Crystal record: Ti5Cu3Ru2 (P3m1)

Ti5Cu3Ru2 was built from Ti5Cu3Al2 (P3m1; itself made from Ti by substitution) by replacing Al by Ru.

We optimised the atoms and lattice with plane-wave r2SCAN in our DFT code, keeping the symmetry. We then ran the hybrid HSE06 (our DFT code) on the result. For comparison we relaxed it with PBEsol (our DFT code).

Computing times, on virtual CPUs of a shared AMD EPYC server
Method | k-points | One run
r2SCAN (our DFT code) | 13×13×2 | 83 s on 1 CPU
r2SCAN (VASP) | 13×13×2 | not given
PBEsol (our DFT code) | 13×13×2 | 56 s on 1 CPU
r2SCAN (our DFT code, second run) | 13×13×2 | 76 s on 1 CPU
HSE06 (our DFT code) | 12×12×2 | 1.9 min on 8 CPUs
One run is the wall time to compute the 10-atom cell from scratch, at fixed geometry with those k-points, plus any analysis of its bands, orbitals and charges, which differs between methods.

A machine-learned potential finds that this structure, once disturbed, distorts and gains at least 32 meV per atom. HSE06 tends to make a metal's bands too wide and its moments too large, so a GGA is often nearer to measurement. The density of states is a broadened average over interpolated bands, and can be 20% or more from the value at the Fermi level itself.

{"space_group": "P3m1 (No. 156)", "abc_angstrom": [2.844, 2.844, 21.281], "angles": [90, 90, 120], "sites": [["Ru", "1b", 0.3333, 0.6667, 0.0487], ["Ru", "1b", 0.3333, 0.6667, 0.6493], ["Ti", "1b", 0.3333, 0.6667, 0.2465], ["Ti", "1b", 0.3333, 0.6667, 0.4483], ["Ti", "1c", 0.6667, 0.3333, 0.5595], ["Ti", "1b", 0.3333, 0.6667, 0.8479], ["Ti", "1c", 0.6667, 0.3333, 0.9589], ["Cu", "1c", 0.6667, 0.3333, 0.1469], ["Cu", "1c", 0.6667, 0.3333, 0.3465], ["Cu", "1c", 0.6667, 0.3333, 0.7475]]}

Formation energy (eV/atom): r2SCAN gives 0.078, PBEsol gives 0.077
Volume per atom (Å³): r2SCAN gives 14.91, PBEsol gives 14.48
Density of states at E_F (states/eV per atom): r2SCAN gives 0.98, HSE06 gives 0.69, PBEsol gives 1.05

It has no band gap in r2SCAN. It has none in HSE06 either.

At 0 K, the machine-learned potential PET-OMat-S finds it unstable, with imaginary vibration at the zone centre (down to 37i cm⁻¹). In r2SCAN it is unstable against its elements.